Magnetic moments of Na2NiVF7 (Imma)

The starting structure is Materials Project mp-1191842.

VASP relaxed the atoms and the lattice in PBE+U, with PBE PAW potentials (F, Na_pv, V_pv, Ni_pv), a 520 eV cutoff, Gaussian smearing of 0.05 eV, U = 3.25 eV on V d, U = 6.2 eV on Ni d and 4×4×4 k-points along the computed cell's own vectors. r2SCAN was run once at that geometry, with no U, from the same starting spins. The spins are collinear and spin–orbit coupling is left out, so no moment has an orbital part. An atom's moment is the part within a sphere round it, so the atoms' moments needn't add up to the cell's. In a test, such moments on V to Ni lay typically 0.2 to 0.4 μB from measured ordered moments. In a test, a search of spin orders like the one below ended with antiparallel spins for three in four known antiferromagnets, and with parallel ones for seven in eight ferromagnets.

Computing times, on virtual CPUs of a shared Intel Xeon server
Method | k-points | Work | Runs | Total CPU time
PBE+U (VASP) | 4×4×4 | 1 cell of 22 atoms, relaxed | 6 | 9.2 h
r2SCAN (VASP) | 4×4×4 | 1 cell of 22 atoms, fixed geometry | 1 | 4.1 h
A total includes any relaxation, mostly from another method's geometry, and further runs for band edges, spin states, other properties or references, whose cells and meshes can differ.

The PBE+U formation energy is against the pure elements, each relaxed by the same method but with no U on V or Ni. It includes the fitted corrections of Wang et al. (2021) that the Materials Project uses: −0.462 eV for each F, −1.700 eV for each V and −2.541 eV for each Ni. In a test on known compounds, such values lay typically 0.05 eV per atom from measured enthalpies, and over 0.18 in one case of ten. It doesn't show whether the crystal is stable against other compounds.

The crystal is orthorhombic, Imma (No. 74), with a = 7.337 Å, b = 10.442 Å, c = 7.565 Å. These and the sites are of the conventional cell, and the computed one has 22 atoms.

Element | Site | Position | Spin moment in PBE+U (μB) | Spin moment in r2SCAN (μB)
F | 4e | 0, 1/4, 0.1522 | −0.05 | −0.07
F | 8h | 0, 0.0921, 0.7307 | 0.00 | 0.00
F | 16j | 0.2986, 0.1168, 0.0622 | −0.02 | −0.03
Na | 4d | 1/4, 1/4, 3/4 | 0.00 | 0.00
Na | 4a | 0, 0, 0 | 0.00 | 0.00
V | 4b | 0, 0, 1/2 | 1.88 | 1.86
Ni | 4c | 1/4, 1/4, 1/4 | −1.84 | −1.76

Property | Method and value
Net spin moment of the 22-atom cell | PBE+U gives 0.00 μB, r2SCAN gives 0.00 μB
Formation energy | PBE+U gives −2.942 eV/atom
Volume | PBE+U gives 13.17 Å³ per atom

In PBE+U the state given has antiparallel spins that cancel, and a gap at the computed k-points. Its spins started with sizes of 3 μB on V and 3 μB on Ni. The crystal was first relaxed from a start with parallel spins, and two other patterns of signs were then tried at that geometry. The lower lay 13 meV per atom of Ni or V below the first state, so it was relaxed in its turn and is the one given. The first had parallel spins, with a net moment of 8.00 μB for this cell. An order that wasn't tried may lie lower. The relaxation kept the symmetry of the atoms and their starting spins. Any distortions of under 0.02 Å were then averaged out.